Tetragonal Mn4CoB2Si from first principles

The starting structure is that of Fe4CoB2Si (I4/mcm), with Fe replaced by Mn.

Method
VASP relaxed the atoms and the lattice in PBE, with PBE PAW potentials (B, Si, Mn_pv, Co), a 520 eV cutoff, Gaussian smearing of 0.1 eV and 7×7×7 k-points along the computed cell's own vectors. The spins are collinear and spin–orbit coupling is left out, so no moment has an orbital part. An atom's moment is the part within a sphere round it, so the atoms' moments needn't add up to the cell's. In a test, such moments on V to Ni lay typically 0.2 to 0.4 μB from measured ordered moments.

Computing times, on virtual CPUs of a shared server
Method | k-points | Work | Runs | Total CPU time
PBE (VASP) | 7×7×7 | 1 cell of 16 atoms, relaxed | 5 | 24 h
A total includes any relaxation, mostly from another method's geometry, and further runs for band edges, spin states, other properties or references, whose cells and meshes can differ.

The PBE formation energy is against the pure elements, each relaxed by the same method, and has no fitted corrections. In a test on known compounds, such values lay typically 0.05 eV per atom from measured enthalpies, and over 0.18 in one case of ten. It doesn't show whether the crystal is stable against other compounds.

Results
Property | Method and value
Net spin moment of the 16-atom cell | PBE gives 19.30 μB
Formation energy | PBE gives −0.374 eV/atom
Volume | PBE gives 10.06 Å³ per atom

In PBE the state given has parallel spins, and no gap or one of under 0.1 eV. Its spins started with sizes of 4 μB on Mn and 2.5 μB on Co. The crystal was first relaxed from a start with parallel spins, and one other pattern of signs was then tried at that geometry. That ended with much the same moments as the first. An order that wasn't tried may lie lower. The relaxation kept the symmetry of the atoms and their starting spins. Any distortions of under 0.02 Å were then averaged out.

Structure
The crystal is tetragonal, I4/mcm (No. 140), with a = 5.567 Å, c = 10.391 Å. These and the sites are of the conventional cell, and the computed one has 16 atoms.

Element | Site | Position | Spin moment in PBE (μB)
B | 8h | 0.1185, 0.3815, 0 | −0.13
Si | 4a | 0, 0, 1/4 | −0.11
Mn | 16l | 0.3307, 0.1693, 0.1375 | 2.19
Co | 4c | 0, 0, 0 | 1.31